Relaxed structures from a DFT study of diamond (Fd-3m) with N on 0.781% of the C sites (1.4×10²¹ cm⁻³); periodic array of neutral dopants, at the undoped r2SCAN lattice

They can include metastable forms, forms that only their symmetry keeps from distorting, and reference structures, such as a clean host or a free molecule. Many lattices were held, and may come from another functional.

A doped cell (127 C and 1 N atoms, net moment 1 μB), relaxed in r2SCAN on the undoped crystal's lattice:
128
Lattice="0 7.1195 7.1195 7.1195 0 7.1195 7.1195 7.1195 0" pbc="T T T"
C 0.45 0.427 0.434
C 2.222 2.22 0.443
C 3.996 3.999 0.45
C 5.764 5.777 0.466
C 2.223 0.443 2.225
C 0.447 2.224 2.225
C 4.002 2.222 2.228
C 2.222 4.007 2.23
C 5.779 3.999 2.233
C 4.011 5.786 2.219
C 7.562 5.782 2.228
C 5.786 7.563 2.223
C 3.112 3.115 3.117
C 4.892 4.894 3.117
C 6.674 6.674 3.116
C 8.453 8.453 3.116
C 4.005 0.443 4.006
C 2.223 2.225 4.006
C 5.786 2.22 4.008
C 0.45 4.016 4.022
C 4 4.007 4.008
C 7.564 4.004 4.006
C 2.243 5.81 3.986
C 5.784 5.784 4.006
C 9.343 5.784 4.006
C 4.015 7.571 3.998
C 7.564 7.564 4.006
C 5.786 9.346 4.006
C 4.894 3.114 4.895
C 3.107 4.906 4.894
C 6.674 4.894 4.895
C 4.896 6.676 4.893
C 8.454 6.674 4.895
C 6.674 8.453 4.896
C 10.233 8.453 4.896
C 8.452 10.235 4.897
C 5.796 0.427 5.78
C 4.004 2.224 5.783
C 7.566 2.222 5.783
C 2.207 4.016 5.78
C 5.784 4.004 5.785
C 9.343 4.004 5.785
C 4.002 5.786 5.783
C 7.563 5.784 5.786
C 11.121 5.782 5.787
C 2.243 7.583 5.759
C 5.784 7.563 5.785
C 9.343 7.564 5.785
C 7.562 9.341 5.787
C 4.011 9.35 5.783
C 5.764 11.103 5.792
N 0.315 5.654 5.915
C 6.676 3.113 6.673
C 4.893 4.896 6.673
C 8.454 4.894 6.675
C 3.107 6.675 6.663
C 6.674 6.674 6.675
C 10.233 6.674 6.675
C 12.02 8.448 6.674
C 4.892 8.452 6.675
C 8.453 8.453 6.675
C 6.666 10.221 6.683
C 10.228 10.24 6.674
C 8.41 11.994 6.694
C 5.787 2.223 7.562
C 4.003 4.007 7.562
C 7.564 4.004 7.565
C 2.207 5.789 7.553
C 5.784 5.784 7.565
C 9.343 5.784 7.565
C 4 7.561 7.563
C 7.564 7.563 7.565
C 11.126 7.563 7.563
C 5.779 9.336 7.57
C 9.343 9.346 7.563
C 7.557 11.103 7.585
C 13.794 8.448 8.448
C 10.238 8.458 8.448
C 10.228 12.014 8.448
C 8.454 3.114 8.455
C 6.676 4.896 8.456
C 10.232 4.894 8.457
C 4.894 6.674 8.455
C 8.456 6.676 8.453
C 12.01 6.672 8.458
C 3.112 8.452 8.454
C 6.674 8.452 8.457
C 4.89 10.23 8.459
C 8.452 10.23 8.458
C 12.015 10.235 8.453
C 6.666 12.006 8.468
C 8.452 13.791 8.454
C 5.787 4.007 9.346
C 4.004 5.786 9.345
C 7.566 5.786 9.347
C 5.786 7.561 9.349
C 9.351 7.571 9.334
C 11.127 9.347 9.341
C 7.566 9.35 9.338
C 9.343 11.126 9.343
C 8.455 4.906 10.242
C 6.686 6.675 10.242
C 10.256 6.677 10.212
C 4.895 8.452 10.237
C 8.457 8.476 10.212
C 12.021 8.458 10.231
C 6.674 10.232 10.237
C 10.238 10.241 10.231
C 13.794 10.24 10.24
C 8.453 12.014 10.235
C 12.02 12.014 10.24
C 10.233 13.793 10.235
C 5.796 5.789 11.142
C 7.59 7.583 11.106
C 9.351 9.355 11.118
C 11.126 11.126 11.125
C 8.602 6.822 11.866
C 6.686 8.447 12.013
C 10.256 8.476 12.012
C 8.456 10.235 12.013
C 12.01 10.23 12.017
C 10.233 12.014 12.015
C 12.014 13.791 12.017
C 13.774 11.994 12.059
C 8.455 8.447 13.782
C 10.232 10.232 13.794
C 12.001 12.006 13.802
C 13.774 13.749 13.814
